Crystal record: Ag5Cu (P-3m1)

The starting structure is a calculated one from the Open Quantum Materials Database.

We optimised the atoms and lattice with plane-wave r2SCAN in our DFT code, keeping the symmetry. For comparison we relaxed it with PBEsol (our DFT code) and the machine-learned potential SevenNet-0.

Computing times, on virtual CPUs of a shared AMD EPYC server
Method | k-points | One run
r2SCAN (our DFT code) | 14×14×3 | 64 s on 1 CPU
r2SCAN (VASP) | 14×14×3 | not given
PBEsol (our DFT code) | 14×14×3 | 40 s on 1 CPU
HSE06 (our DFT code) | 13×13×3 | 28 s on 8 CPUs
HSE12s (our DFT code) | 13×13×3 | 32 s on 8 CPUs
SevenNet-0 | n/a | under 1 s on 1 CPU
One run is the wall time to compute the 6-atom cell from scratch, at fixed geometry with those k-points, plus any analysis of its bands, orbitals and charges, which differs between methods.

The density of states is a broadened average over interpolated bands, and can be 20% or more from the value at the Fermi level itself.

The crystal is trigonal (P-3m1). Its primitive cell in fractional coordinates:
a, b, c = 2.874, 2.874, 13.754 Å; α, β, γ = 90°, 90°, 120°
Cu 0 0 0
Ag 0 0 0.5
Ag 0.6667 0.3333 0.1531
Ag 0.3333 0.6667 0.8469
Ag 0.6667 0.3333 0.673
Ag 0.3333 0.6667 0.327

Property | Method and value
Formation energy (eV/atom) | r2SCAN gives 0.055, PBEsol gives 0.049, SevenNet-0 gives 0.051
Volume per atom (Å³) | r2SCAN gives 16.39, PBEsol gives 15.86, SevenNet-0 gives 17.18
Bulk modulus (GPa) | PBEsol gives 124, SevenNet-0 gives 94
Density of states at E_F (states/eV per atom) | r2SCAN gives 0.26, PBEsol gives 0.27
Highest phonon at Γ (cm⁻¹) | PBEsol gives 211, SevenNet-0 gives 187

It has no band gap in r2SCAN. It has none in HSE06 or HSE12s either.

At 0 K, PBEsol finds no imaginary vibration at the zone centre. In r2SCAN it is unstable against its elements.